Crystal record: IrSb (P63mc)

This crystal was derived from IrSb (P63/mmc) by relaxing it anew from the wurtzite structure.

How was it computed?
r2SCAN: meta-GGA DFT (our DFT code), gave the structure
HSE06: hybrid DFT (our DFT code), at the r2SCAN geometry
PBEsol: plane-wave DFT (VASP), relaxed for itself

Computing times, on virtual CPUs of a shared AMD EPYC server
Method | k-points | One run
r2SCAN (our DFT code) | 11×11×6 | 52 s on 1 CPU
r2SCAN (VASP) | 11×11×6 | not given
PBEsol (VASP) | 11×11×6 | not given
r2SCAN+SOC (VASP) | 11×11×6 | not given
HSE06 (our DFT code) | 9×9×5 | 76 s on 4 CPUs
RPA@r2SCAN (VASP) | n/a | not given
One run is the wall time to compute the 4-atom cell from scratch, at fixed geometry with those k-points, plus any analysis of its bands, orbitals and charges, which differs between methods. The RPA's time for a cell covers about twenty starts of its program, on the primitive cell and several k-meshes, which count as one run.

A machine-learned potential finds that this structure, once disturbed, distorts and gains at least 189 meV per atom. HSE06 tends to make a metal's bands too wide and its moments too large, so a GGA is often nearer to measurement. The density of states is a broadened average over interpolated bands, and can be 20% or more from the value at the Fermi level itself.

Where are the atoms?
The crystal is hexagonal (P63mc). Its primitive cell in JSON:
{"lattice_angstrom": [[3.9188, 0.0, 0.0], [-1.9594, 3.3938, 0.0], [0.0, 0.0, 7.4674]], "species": ["Ir", "Ir", "Sb", "Sb"], "fractional": [[0.3333, 0.6667, 0.0143], [0.6667, 0.3333, 0.5143], [0.3333, 0.6667, 0.3617], [0.6667, 0.3333, 0.8617]]}

What is known of its stability?
At 0 K, the machine-learned potential PET-MAD-S 1.6 finds it unstable, with imaginary vibration in a supercell of 16 atoms (down to 32i cm⁻¹). In r2SCAN another structure, of space group P63/mmc, lies 429 meV/atom lower. The RPA's numerical error is about 5 meV per atom in a crystal with a clear gap and 15 in one without, or at times three times that, so it doesn't resolve smaller differences. In RPA@r2SCAN (VASP), at the r2SCAN geometry, this crystal's formation energy from the elements is 0.317 eV/atom, and another structure, of space group P63/mmc, lies 554 meV/atom lower.

What does the calculation predict?
Property | Method and value
Formation energy (eV/atom) | r2SCAN gives 0.204, PBEsol gives 0.332
Volume per atom (Å³) | r2SCAN gives 24.83, PBEsol gives 24.33
Density of states at E_F (states/eV per atom) | r2SCAN gives 0.44, HSE06 gives 0.38, PBEsol gives 0.46
Highest phonon at Γ (cm⁻¹) | PBEsol gives 237

It has no band gap in r2SCAN. It has none in HSE06 either. TM in the program VASP has no result, as it relaxes the crystal to another structure.

What has been measured?
A sample of this composition has been made, with a cell that fits P63/mmc (quoted by Liu et al., 2020).